Magnetic moments of BaAgMnF6 (Cc)

The starting structure is that of LiSrAlF6 (P-31c), with Al replaced by Mn, Sr replaced by Ba, and Li replaced by Ag.

Method
VASP relaxed the atoms and the lattice in PBE+U, with PBE PAW potentials (F, Mn_pv, Ag, Ba_sv_GW), a 520 eV cutoff, Gaussian smearing of 0.05 eV, U = 3.9 eV on Mn d and 5×5×2 k-points along the computed cell's own vectors. r2SCAN was run once at that geometry, with no U, from the same starting spins. The spins are collinear and spin–orbit coupling is left out, so no moment has an orbital part. An atom's moment is the part within a sphere round it, so the atoms' moments needn't add up to the cell's. In a test, such moments on V to Ni lay typically 0.2 to 0.4 μB from measured ordered moments. In a test, a search of spin orders like the one below ended with antiparallel spins for three in four known antiferromagnets, and with parallel ones for seven in eight ferromagnets.

Computing times, on virtual CPUs of a shared Intel Xeon server
Method | k-points | Work | Runs | Total CPU time
PBE+U (VASP) | 5×5×2 | 1 cell of 18 atoms, relaxed | 30 | 26 h
r2SCAN (VASP) | 5×5×2 | 1 cell of 18 atoms, fixed geometry | 1 | 2.6 h
A total includes any relaxation, mostly from another method's geometry, and further runs for band edges, spin states, other properties or references, whose cells and meshes can differ.

The PBE+U formation energy is against the pure elements, each relaxed by the same method but with no U on Mn. It includes the fitted corrections of Wang et al. (2021) that the Materials Project uses: −0.462 eV for each F and −1.668 eV for each Mn. In a test on known compounds, such values lay typically 0.05 eV per atom from measured enthalpies, and over 0.18 in one case of ten. It doesn't show whether the crystal is stable against other compounds.

Results
Net spin moment of the 18-atom cell: PBE+U gives 8.00 μB, r2SCAN gives 8.00 μB
Formation energy: PBE+U gives −2.922 eV/atom
Volume: PBE+U gives 17.96 Å³ per atom

In PBE+U the state given has parallel spins, and a gap at the computed k-points. Its spins started with sizes of 5 μB on Mn. The crystal was first relaxed from a start with parallel spins, and one other pattern of signs was then tried at that geometry. The first state was taken further. The other had antiparallel spins that cancel, and lay 9 meV per atom of Mn above it. So small a difference leaves the true order open. While the symmetry was kept, the lowest of these states had partly filled d levels and no gap. So it was relaxed again with no symmetry, which lets the d orbitals fill otherwise. That lowered it by 43 meV per atom, and gave the structure and values here. The orders weren't compared again. Any distortions of under 0.02 Å were then averaged out. The crystal started in the space group P-31c and ended in Cc. That change may belong to this one state at 0 K, and need not be seen in a sample.

Structure
The crystal is monoclinic, Cc (No. 9), with a = 5.837 Å, b = 10.453 Å, c = 10.599 Å, β = 91.2°. These and the sites are of the conventional cell, and the computed one has 18 atoms.

Element | Site | Position | Spin moment in PBE+U (μB) | Spin moment in r2SCAN (μB)
F | 4a | 0.3644, 0.2959, 0.3557 | −0.01 | 0.00
F | 4a | 0.2666, 0.6646, 0.3581 | −0.01 | 0.01
F | 4a | 0.3534, 0.0206, 0.3612 | 0.04 | 0.05
F | 4a | 0.1377, 0.5445, 0.1449 | −0.01 | 0.01
F | 4a | 0.2269, 0.1691, 0.1483 | −0.01 | 0.00
F | 4a | 0.1343, 0.1806, 0.6411 | 0.04 | 0.05
Mn | 4a | 0.4999, 0.1683, 0.2514 | 3.85 | 3.77
Ag | 4a | 0.4939, 0.1599, 0.7479 | −0.01 | −0.01
Ba | 4a | 0.0036, 0.0031, 0.9988 | 0.00 | 0.00